Relaxed structures: NiMn

In NiMn, one Ni atom in 16 was replaced by Si or As. All runs used one cell of 32 atoms, in which the atoms and the lattice relaxed.

Si substituting for Ni in NiMn (Pm-3m), 1 in 16, spin-polarized, relaxed in PBEsol:
{"group": "Fm-3m", "cell": {"a": 11.464}, "sites": [["Mn", "32f", 0.1249, 0.1249, 0.1249], ["Mn", "32f", 0.1255, 0.1255, 0.3745], ["Ni", "4a", 0, 0, 0], ["Ni", "8c", 0.25, 0.25, 0.25], ["Ni", "24d", 0, 0.25, 0.25], ["Ni", "24e", 0, 0, 0.2503], ["Si", "4b", 0, 0, 0.5]]}

Si substituting for Ni in NiMn (Pm-3m), 1 in 16, spin-polarized, relaxed in r2SCAN:
{"group": "Fm-3m", "cell": {"a": 11.694}, "sites": [["Mn", "32f", 0.1247, 0.1247, 0.1247], ["Mn", "32f", 0.1258, 0.1258, 0.3742], ["Ni", "4a", 0, 0, 0], ["Ni", "8c", 0.25, 0.25, 0.25], ["Ni", "24d", 0, 0.25, 0.25], ["Ni", "24e", 0, 0, 0.2503], ["Si", "4b", 0, 0, 0.5]]}

As substituting for Ni in NiMn (Pm-3m), 1 in 16, spin-polarized, relaxed in PBEsol:
{"group": "Fm-3m", "cell": {"a": 11.49}, "sites": [["As", "4b", 0, 0, 0.5], ["Mn", "32f", 0.1251, 0.1251, 0.1251], ["Mn", "32f", 0.1261, 0.1261, 0.3739], ["Ni", "4a", 0, 0, 0], ["Ni", "8c", 0.25, 0.25, 0.25], ["Ni", "24d", 0, 0.25, 0.25], ["Ni", "24e", 0, 0, 0.2461]]}

As substituting for Ni in NiMn (Pm-3m), 1 in 16, spin-polarized, relaxed in r2SCAN:
{"group": "Fm-3m", "cell": {"a": 11.735}, "sites": [["As", "4b", 0, 0, 0.5], ["Mn", "32f", 0.1245, 0.1245, 0.1245], ["Mn", "32f", 0.1271, 0.1271, 0.3729], ["Ni", "4a", 0, 0, 0], ["Ni", "8c", 0.25, 0.25, 0.25], ["Ni", "24d", 0, 0.25, 0.25], ["Ni", "24e", 0, 0, 0.2473]]}
